V2MoPd (P4/nmm)

V2MoPd was modelled from V2MoAu (P4/nmm) by replacing Au by Pd.

Method
Structure relaxed by r2SCAN in our DFT code. Also run on that structure: the hybrid HSE06 (our DFT code). Relaxed separately: PBEsol (our DFT code).

Computing times, on virtual CPUs of a shared AMD EPYC server
Method | k-points | One run
r2SCAN (our DFT code) | 13×13×3 | 36 s on 1 CPU
PBEsol (our DFT code) | 13×13×3 | 23 s on 1 CPU
r2SCAN-L (VASP) | 13×13×3 | not given
r2SCAN+D3(BJ) (our DFT code) | 13×13×3 | 35 s on 1 CPU
HSE06 (our DFT code) | 11×11×3 | 50 s on 6 CPUs
HSE12 (our DFT code) | 11×11×3 | 39 s on 6 CPUs
One run is the wall time to compute the 8-atom cell from scratch, at fixed geometry with those k-points, plus any analysis of its bands, orbitals and charges, which differs between methods.

The resistivity is only the part that phonons cause in a perfect, ordered crystal, by the Boltzmann equation with harmonic phonons and no thermal expansion. In tests, half of 74 compounds measured 1.1 to 2 times r2SCAN's value, or 1.2 to 2.1 times PBEsol's, in part from their defects. A quarter measured more, carbides often several times as much, and a few about a third less than was computed. The mean over directions is the inverse of the mean conductivity, and is near a polycrystal's value. HSE06 tends to make a metal's bands too wide and its moments too large, so a GGA is often nearer to measurement. The density of states is a broadened average over interpolated bands, and can be 20% or more from the value at the Fermi level itself.

Structure
The crystal is tetragonal (P4/nmm). Its primitive cell in POSCAR format:
V2MoPd
1.0
3.0558 0 0
0 3.0558 0
0 0 12.2175
V Mo Pd
4 2 2
Direct
0.5 0 0.0638
0 0.5 0.9362
0.5 0 0.3063
0 0.5 0.6937
0.5 0 0.8148
0 0.5 0.1852
0.5 0 0.5753
0 0.5 0.4247

Stability
At 0 K, r2SCAN finds no imaginary vibration in a supercell of 256 atoms.

Properties
Property | r2SCAN | HSE06 | PBEsol
Formation energy (eV/atom) | −0.182 | n/a | −0.174
Volume per atom (Å³) | 14.26 | n/a | 13.96
Resistivity from phonons at 300 K (mean over directions), in μΩ cm | 22.0 | n/a | 22.1
Bulk modulus (GPa) | n/a | n/a | 218
Density of states at E_F (states/eV per atom) | 0.70 | 0.46 | 0.75
Shear modulus (GPa) | n/a | n/a | 52

It has no band gap in r2SCAN. It has none in HSE06 or HSE12 either.